Relaxed structures: ScHfN

One point defect at a time was put into ScHfN: Sc vacancy; Hf-on-Sc antisite; Hf vacancy. The perfect cell has 27 atoms. Its lattice was held, and the atoms relaxed.

ScHfN (P3m1), relaxed in r2SCAN:
{"group": "P3m1", "cell": {"a": 3.221, "c": 5.263}, "sites": [["Hf", "1c", "2/3", "1/3", 0.5308], ["N", "1b", "1/3", "2/3", 0.7635], ["Sc", "1a", 0, 0, 0.0001]]}

ScHfN (P3m1), relaxed in r2SCAN+SOC:
{"group": "P3m1", "cell": {"a": 3.22, "c": 5.258}, "sites": [["Hf", "1c", "2/3", "1/3", 0.4693], ["N", "1b", "1/3", "2/3", 0.2367], ["Sc", "1a", 0, 0, 0.9996]]}

A neutral Sc vacancy in ScHfN (P3m1), 27-atom cell, relaxed in r2SCAN:
{"group": "R3m", "cell": {"a": 9.664, "c": 15.788}, "sites": [["Hf", "9b", 0.214, 0.107, 0.1533], ["Hf", "9b", 0.2179, 0.109, 0.4928], ["Hf", "9b", 0.2191, 0.1096, 0.8199], ["N", "9b", 0.0993, 0.5497, 0.752], ["N", "9b", 0.1041, 0.5521, 0.4096], ["N", "9b", 0.1104, 0.5552, 0.0791], ["Sc", "3a", 0, 0, 0.3326], ["Sc", "3a", 0, 0, 0.6651], ["Sc", "18c", 0.0046, 0.3339, 0.9998]]}

A neutral Sc vacancy in ScHfN (P3m1), 27-atom cell, relaxed in PBEsol:
{"group": "R3m", "cell": {"a": 9.576, "c": 15.701}, "sites": [["Hf", "9b", 0.2152, 0.1076, 0.1531], ["Hf", "9b", 0.218, 0.109, 0.4923], ["Hf", "9b", 0.2203, 0.1101, 0.8206], ["N", "9b", 0.1008, 0.5504, 0.7506], ["N", "9b", 0.1059, 0.553, 0.4097], ["N", "9b", 0.1107, 0.5553, 0.0785], ["Sc", "3a", 0, 0, 0.333], ["Sc", "3a", 0, 0, 0.6659], ["Sc", "18c", 0.0003, 0.3379, 0.6672]]}

A neutral Sc vacancy in ScHfN (P3m1), 27-atom cell, relaxed in r2SCAN+SOC:
{"group": "R3m", "cell": {"a": 9.659, "c": 15.774}, "sites": [["Hf", "9b", 0.2142, 0.1071, 0.1534], ["Hf", "9b", 0.2181, 0.109, 0.4928], ["Hf", "9b", 0.2192, 0.1096, 0.82], ["N", "9b", 0.0994, 0.5497, 0.752], ["N", "9b", 0.1042, 0.5521, 0.4097], ["N", "9b", 0.1104, 0.5552, 0.0792], ["Sc", "3a", 0, 0, 0.3325], ["Sc", "3a", 0, 0, 0.665], ["Sc", "18c", 0.0046, 0.3339, 0.9997]]}

A neutral Hf-on-Sc antisite in ScHfN (P3m1), 27-atom cell, relaxed in r2SCAN:
{"group": "R3m", "cell": {"a": 9.664, "c": 15.788}, "sites": [["Hf", "3a", 0, 0, 0.998], ["Hf", "9b", 0.2214, 0.1107, 0.825], ["Hf", "9b", 0.2219, 0.4438, 0.8231], ["Hf", "9b", 0.2221, 0.4442, 0.1559], ["N", "9b", 0.1103, 0.2206, 0.0777], ["N", "9b", 0.1104, 0.2208, 0.7463], ["N", "9b", 0.1111, 0.5555, 0.0786], ["Sc", "3a", 0, 0, 0.333], ["Sc", "3a", 0, 0, 0.667], ["Sc", "18c", 0.0003, 0.3323, 0.6665]]}

A neutral Hf-on-Sc antisite in ScHfN (P3m1), 27-atom cell, relaxed in PBEsol:
{"group": "R3m", "cell": {"a": 9.576, "c": 15.701}, "sites": [["Hf", "3a", 0, 0, 0.9983], ["Hf", "9b", 0.2213, 0.1107, 0.8248], ["Hf", "9b", 0.2219, 0.4438, 0.8233], ["Hf", "9b", 0.2221, 0.4442, 0.156], ["N", "9b", 0.1104, 0.2209, 0.0774], ["N", "9b", 0.1106, 0.2211, 0.7458], ["N", "9b", 0.1111, 0.5556, 0.0783], ["Sc", "3a", 0, 0, 0.3333], ["Sc", "3a", 0, 0, 0.6673], ["Sc", "18c", 0.0002, 0.3322, 0.6668]]}

A neutral Hf-on-Sc antisite in ScHfN (P3m1), 27-atom cell, relaxed in r2SCAN+SOC:
{"group": "R3m", "cell": {"a": 9.659, "c": 15.774}, "sites": [["Hf", "3a", 0, 0, 0.998], ["Hf", "9b", 0.2214, 0.1107, 0.825], ["Hf", "9b", 0.2219, 0.4437, 0.8231], ["Hf", "9b", 0.2221, 0.4442, 0.1559], ["N", "9b", 0.1102, 0.2205, 0.0778], ["N", "9b", 0.1104, 0.2209, 0.7464], ["N", "9b", 0.1111, 0.5555, 0.0787], ["Sc", "3a", 0, 0, 0.3329], ["Sc", "3a", 0, 0, 0.667], ["Sc", "18c", 0.0003, 0.3323, 0.6663]]}

A neutral Hf vacancy in ScHfN (P3m1), 27-atom cell, relaxed in r2SCAN:
{"group": "R3m", "cell": {"a": 9.664, "c": 15.788}, "sites": [["Hf", "3a", 0, 0, 0.3794], ["Hf", "3a", 0, 0, 0.7135], ["Hf", "18c", 0.0026, 0.3284, 0.7111], ["N", "9b", 0.2148, 0.4297, 0.6302], ["N", "9b", 0.2167, 0.4333, 0.971], ["N", "9b", 0.2216, 0.4431, 0.3004], ["Sc", "9b", 0.1069, 0.2138, 0.892], ["Sc", "9b", 0.1089, 0.2178, 0.5518], ["Sc", "9b", 0.1093, 0.2186, 0.225]]}

A neutral Hf vacancy in ScHfN (P3m1), 27-atom cell, relaxed in PBEsol:
{"group": "R3m", "cell": {"a": 9.576, "c": 15.701}, "sites": [["Hf", "3a", 0, 0, 0.3793], ["Hf", "3a", 0, 0, 0.7133], ["Hf", "18c", 0.0029, 0.3295, 0.7111], ["N", "9b", 0.2157, 0.4313, 0.6308], ["N", "9b", 0.2184, 0.4367, 0.9698], ["N", "9b", 0.2217, 0.4434, 0.3002], ["Sc", "9b", 0.1072, 0.2144, 0.8926], ["Sc", "9b", 0.1088, 0.2176, 0.5526], ["Sc", "9b", 0.1098, 0.2196, 0.2247]]}

A neutral Hf vacancy in ScHfN (P3m1), 27-atom cell, relaxed in r2SCAN+SOC:
{"group": "R3m", "cell": {"a": 9.659, "c": 15.774}, "sites": [["Hf", "3a", 0, 0, 0.3794], ["Hf", "3a", 0, 0, 0.7136], ["Hf", "18c", 0.0026, 0.3285, 0.7112], ["N", "9b", 0.2148, 0.4297, 0.6304], ["N", "9b", 0.2166, 0.4333, 0.9711], ["N", "9b", 0.2216, 0.4432, 0.3005], ["Sc", "9b", 0.1069, 0.2138, 0.8919], ["Sc", "9b", 0.1089, 0.2177, 0.5517], ["Sc", "9b", 0.1093, 0.2186, 0.2249]]}
